Relaxed structures: BiS

Shear strain was applied to BiS between [1-100] and [0001]. The strain is the decrease of the right angle between them, in hundredths of a radian. Only the atoms relaxed in the strained cells.

BiS (P-3m1), relaxed in r2SCAN+D3(BJ) (VASP):
{"group": "P-3m1", "cell": {"a": 4.093, "c": 22.787}, "sites": [["Bi", "2c", 0, 0, 0.1199], ["Bi", "2d", "1/3", "2/3", 0.2787], ["Bi", "2d", "1/3", "2/3", 0.5402], ["S", "2c", 0, 0, 0.341], ["S", "2d", "1/3", "2/3", 0.0597], ["S", "2d", "1/3", "2/3", 0.7993]]}

BiS (P-3m1), relaxed in rev-vdW-DF2 (Quantum ESPRESSO):
{"group": "P-3m1", "cell": {"a": 4.121, "c": 22.354}, "sites": [["Bi", "2c", 0, 0, 0.1195], ["Bi", "2d", "1/3", "2/3", 0.2807], ["Bi", "2d", "1/3", "2/3", 0.5418], ["S", "2c", 0, 0, 0.3457], ["S", "2d", "1/3", "2/3", 0.0576], ["S", "2d", "1/3", "2/3", 0.7979]]}

BiS (P-3m1), relaxed in LDA (CP2K):
{"group": "P-3m1", "cell": {"a": 4.074, "c": 21.574}, "sites": [["Bi", "2c", 0, 0, 0.1174], ["Bi", "2d", "1/3", "2/3", 0.2812], ["Bi", "2d", "1/3", "2/3", 0.542], ["S", "2c", 0, 0, 0.3485], ["S", "2d", "1/3", "2/3", 0.0527], ["S", "2d", "1/3", "2/3", 0.799]]}

BiS (P-3m1), +1.2% shear strain between [1-100] and [0001], relaxed in r2SCAN+D3(BJ) (VASP):
{"group": "C2/m", "cell": {"a": 7.09, "b": 4.093, "c": 22.787, "beta": 90.69}, "sites": [["Bi", "4i", 0.0024, 0, 0.8801], ["Bi", "4i", 0.1681, 0.5, 0.5402], ["Bi", "4i", 0.1687, 0.5, 0.2786], ["S", "4i", 0.004, 0, 0.341], ["S", "4i", 0.1623, 0.5, 0.0597], ["S", "4i", 0.167, 0.5, 0.7993]]}

BiS (P-3m1), +1.2% shear strain between [1-100] and [0001], relaxed in rev-vdW-DF2 (Quantum ESPRESSO):
{"group": "C2/m", "cell": {"a": 7.137, "b": 4.121, "c": 22.354, "beta": 90.69}, "sites": [["Bi", "4i", 0.0023, 0, 0.8805], ["Bi", "4i", 0.1681, 0.5, 0.5418], ["Bi", "4i", 0.1682, 0.5, 0.2807], ["S", "4i", 0.0035, 0, 0.3456], ["S", "4i", 0.1624, 0.5, 0.0576], ["S", "4i", 0.1672, 0.5, 0.7979]]}

BiS (P-3m1), +1.2% shear strain between [1-100] and [0001], relaxed in LDA (CP2K):
{"group": "C2/m", "cell": {"a": 7.056, "b": 4.074, "c": 21.578, "beta": 90.69}, "sites": [["Bi", "4i", 0.002, 0, 0.8826], ["Bi", "4i", 0.168, 0.5, 0.542], ["Bi", "4i", 0.1681, 0.5, 0.2811], ["S", "4i", 0.0033, 0, 0.3484], ["S", "4i", 0.1632, 0.5, 0.0527], ["S", "4i", 0.1669, 0.5, 0.799]]}

BiS (P-3m1), +2.4% shear strain between [1-100] and [0001], relaxed in r2SCAN+D3(BJ) (VASP):
{"group": "C2/m", "cell": {"a": 7.091, "b": 4.093, "c": 22.788, "beta": 91.38}, "sites": [["Bi", "4i", 0.0047, 0, 0.8802], ["Bi", "4i", 0.1696, 0.5, 0.5402], ["Bi", "4i", 0.1704, 0.5, 0.2784], ["S", "4i", 0.0078, 0, 0.3408], ["S", "4i", 0.1581, 0.5, 0.0597], ["S", "4i", 0.1673, 0.5, 0.7994]]}

BiS (P-3m1), +2.4% shear strain between [1-100] and [0001], relaxed in rev-vdW-DF2 (Quantum ESPRESSO):
{"group": "C2/m", "cell": {"a": 7.137, "b": 4.121, "c": 22.355, "beta": 91.38}, "sites": [["Bi", "4i", 0.0042, 0, 0.8804], ["Bi", "4i", 0.1696, 0.5, 0.5418], ["Bi", "4i", 0.1698, 0.5, 0.2807], ["S", "4i", 0.007, 0, 0.3456], ["S", "4i", 0.1587, 0.5, 0.0576], ["S", "4i", 0.1675, 0.5, 0.7979]]}

BiS (P-3m1), +2.4% shear strain between [1-100] and [0001], relaxed in LDA (CP2K):
{"group": "C2/m", "cell": {"a": 7.057, "b": 4.074, "c": 21.58, "beta": 91.38}, "sites": [["Bi", "4i", 0.0043, 0, 0.8825], ["Bi", "4i", 0.1688, 0.5, 0.2812], ["Bi", "4i", 0.1693, 0.5, 0.542], ["S", "4i", 0.0059, 0, 0.3485], ["S", "4i", 0.1594, 0.5, 0.0529], ["S", "4i", 0.1676, 0.5, 0.7989]]}

BiS (P-3m1), +3.6% shear strain between [1-100] and [0001], relaxed in r2SCAN+D3(BJ) (VASP):
{"group": "C2/m", "cell": {"a": 7.091, "b": 4.093, "c": 22.79, "beta": 92.06}, "sites": [["Bi", "4i", 0.0059, 0, 0.8799], ["Bi", "4i", 0.171, 0.5, 0.5402], ["Bi", "4i", 0.1731, 0.5, 0.2787], ["S", "4i", 0.0123, 0, 0.341], ["S", "4i", 0.1547, 0.5, 0.06], ["S", "4i", 0.167, 0.5, 0.7991]]}

BiS (P-3m1), +3.6% shear strain between [1-100] and [0001], relaxed in rev-vdW-DF2 (Quantum ESPRESSO):
{"group": "C2/m", "cell": {"a": 7.138, "b": 4.121, "c": 22.357, "beta": 92.06}, "sites": [["Bi", "4i", 0.0063, 0, 0.8803], ["Bi", "4i", 0.1711, 0.5, 0.5418], ["Bi", "4i", 0.1711, 0.5, 0.2807], ["S", "4i", 0.0103, 0, 0.3455], ["S", "4i", 0.1548, 0.5, 0.0579], ["S", "4i", 0.168, 0.5, 0.7978]]}

BiS (P-3m1), +3.6% shear strain between [1-100] and [0001], relaxed in LDA (CP2K):
{"group": "C2/m", "cell": {"a": 7.057, "b": 4.074, "c": 21.582, "beta": 92.06}, "sites": [["Bi", "4i", 0.006, 0, 0.8823], ["Bi", "4i", 0.17, 0.5, 0.2811], ["Bi", "4i", 0.1707, 0.5, 0.542], ["S", "4i", 0.009, 0, 0.3484], ["S", "4i", 0.1561, 0.5, 0.0531], ["S", "4i", 0.1679, 0.5, 0.7989]]}
